Computed properties of CuIn4 (P4/nbm)

The starting structure is a calculated one from the Alexandria database (agm005545445).

How was it computed?
PBEsol: plane-wave DFT, gave the structure
MACE-MPA-0: machine-learned potential, relaxed for itself

Computing times, on virtual CPUs of a shared AMD EPYC server
Method | k-points | One run
PBEsol | 5×5×5 | 28 s on 1 CPU
r2SCAN | 5×5×5 | 50 s on 1 CPU
HSE06 | 5×5×5 | 49 s on 6 CPUs
HSEsol | 5×5×5 | 41 s on 6 CPUs
MACE-MPA-0 | n/a | under 1 s on 1 CPU
One run is the wall time to compute the 10-atom cell from scratch, at fixed geometry with those k-points, plus any analysis of its bands, orbitals and charges, which differs between methods.

PBEsol: This metal's shear constants change too much with the k-mesh or smearing to give. The density of states is a broadened average over interpolated bands, and can be 20% or more from the value at the Fermi level itself.

Where are the atoms?
The crystal is tetragonal (P4/nbm). Its primitive cell in JSON:
{"lattice_angstrom": [[6.2511, 0.0, 0.0], [0.0, 6.2511, 0.0], [0.0, 0.0, 5.7688]], "species": ["Cu", "Cu", "In", "In", "In", "In", "In", "In", "In", "In"], "fractional": [[0.0, 0.0, 0.0], [0.5, 0.5, 0.0], [0.8179, 0.6821, 0.2583], [0.6821, 0.8179, 0.7417], [0.3179, 0.8179, 0.2583], [0.1821, 0.6821, 0.7417], [0.1821, 0.3179, 0.2583], [0.3179, 0.1821, 0.7417], [0.6821, 0.1821, 0.2583], [0.8179, 0.3179, 0.7417]]}

What is known of its stability?
At 0 K, MACE-MPA-0 finds no imaginary vibration in a supercell of 80 atoms. r2SCAN in a DFT program relaxes the crystal into a higher symmetry, or very nearly so.

What does the calculation predict?
Formation energy (eV/atom): PBEsol gives 0.016, MACE-MPA-0 gives 0.014
Volume per atom (Å³): PBEsol gives 22.54, MACE-MPA-0 gives 23.88
Bulk modulus (GPa): MACE-MPA-0 gives 42
Density of states at E_F (states/eV per atom): PBEsol gives 0.41

It has no band gap in PBEsol, and the states at the Fermi level are mainly In p and In s. It has none in HSE06 or HSEsol either.